Computed properties of GaIn2Sb3 (Cmcm)

GaIn2Sb3 was derived from AlB2N3 (Cmcm; itself made from BN by substitution) by replacing Al by Ga, then replacing B by In, then replacing N by Sb.

How was it computed?
We optimised the atoms and lattice with plane-wave PBEsol in VASP, keeping the symmetry. For comparison we relaxed it with the machine-learned potential PET-MAD-S 1.6.

Computing times, on virtual CPUs of a shared Intel Xeon server
Method | k-points | One run
PBEsol (VASP) | 7×7×5 | 3.2 min on 6 CPUs
r2SCAN+D3(BJ) (VASP) | 7×7×5 | 11 min on 6 CPUs
HSE06 (VASP) | 4×4×3 | 20 min on 16 CPUs
PET-MAD-S 1.6 | n/a | under 1 s on 1 CPU
One run is the wall time to compute the 12-atom cell from scratch, at fixed geometry with those k-points, plus any analysis of its bands, orbitals and charges, which differs between methods.

A machine-learned potential finds that this structure, once disturbed, distorts and gains at least 121 meV per atom. The density of states is a broadened average over interpolated bands, and can be 20% or more from the value at the Fermi level itself.

Where are the atoms?
The crystal is orthorhombic (Cmcm). Its primitive cell in extended XYZ format, in Å:
12
Lattice="-4.4861 0 0 -2.243 13.7735 0 0 0 -5.9888" pbc="T T T"
In -2.243 12.206 -1.497
In -4.486 1.567 -4.492
In -2.243 3.217 -1.497
In -4.486 10.557 -4.492
Sb -2.243 3.405 -4.492
Sb -4.486 1.399 -1.497
Sb -4.486 7.569 -4.492
Sb -2.243 6.204 -1.497
Sb -2.243 12.375 -4.492
Sb -4.486 10.368 -1.497
Ga -2.243 6.096 -4.492
Ga -4.486 7.678 -1.497

What is known of its stability?
At 0 K, PET-MAD-S 1.6 finds it unstable, with imaginary vibration at the zone centre (down to 107i cm⁻¹). In PBEsol it is unstable against its elements.

What does the calculation predict?
Property | PBEsol | PET-MAD-S 1.6
Formation energy (eV/atom) | 0.117 | 0.034
Volume per atom (Å³) | 30.84 | 31.73
Density of states within 0.4 eV of E_F (states/eV per atom) | 0.55 | n/a

It has no band gap in PBEsol.